Relaxed structures: In5GaSe6

Sheets with different numbers of layers were taken from layered In5GaSe6, stacked as in the bulk. Each sheet stands free in vacuum, and its atoms and in-plane lattice relaxed.

A sheet of In5GaSe6 (Cm), 1 layer, relaxed in PBE+D3(BJ) (VASP):
12
Lattice="10.538 -0.0037 0 -0.7516 3.9122 0 0 0 18.4273" pbc="T T F"
Se 5.267 3.04 6.486
Se 2.216 0.426 6.56
Se 9.066 1.742 6.64
In 6.747 1.296 7.828
In 3.02 2.609 7.823
In 0.01 0.002 7.99
Ga 0.025 0.005 10.629
In 6.755 1.298 10.616
In 2.988 2.602 10.612
Se 9.138 1.756 11.749
Se 2.136 0.41 11.867
Se 5.255 3.038 11.962

A sheet of In5GaSe6 (Cm), 2 layers, relaxed in PBE+D3(BJ) (VASP):
24
Lattice="10.5483 -0.0037 0 -0.7524 3.9161 0 0 0 26.6858" pbc="T T F"
Se 5.268 3.043 6.471
Se 2.211 0.425 6.559
Se 9.081 1.745 6.635
In 6.755 1.298 7.806
In 3.022 2.611 7.811
In 0.005 0.001 7.995
Ga 0.018 0.003 10.635
In 6.771 1.301 10.59
In 2.991 2.605 10.598
Se 9.139 1.756 11.75
Se 2.141 0.411 11.849
Se 5.268 3.042 11.923
Se 4.474 0.86 14.771
Se 0.681 2.161 14.844
Se 7.537 3.478 14.898
In 2.229 0.428 16.106
In 5.219 3.033 16.091
In 9.014 1.732 16.254
In 2.2 0.423 18.89
Ga 9.029 1.735 18.896
In 5.223 3.034 18.878
Se 7.605 3.491 20.013
Se 0.591 2.144 20.138
Se 4.475 0.86 20.225
